Relaxed structures: VPtSe4

In VPtSe4, every Se atom was replaced by S or Te. Each began in the structure of VPtSe4, and the atoms and the lattice relaxed within its symmetry.

VPtS4 (P2/m), held on the lattice of VPtSe4, spin-polarized, relaxed in PBE+D3(BJ) (VASP):
{"group": "P2/m", "cell": {"a": 5.351, "b": 3.571, "c": 6.292, "beta": 90.25}, "sites": [["Pt", "1a", 0, 0, 0], ["S", "2m", 0.2359, 0, 0.3319], ["S", "2n", 0.2301, 0.5, 0.8327], ["V", "1f", 0, 0.5, 0.5]]}
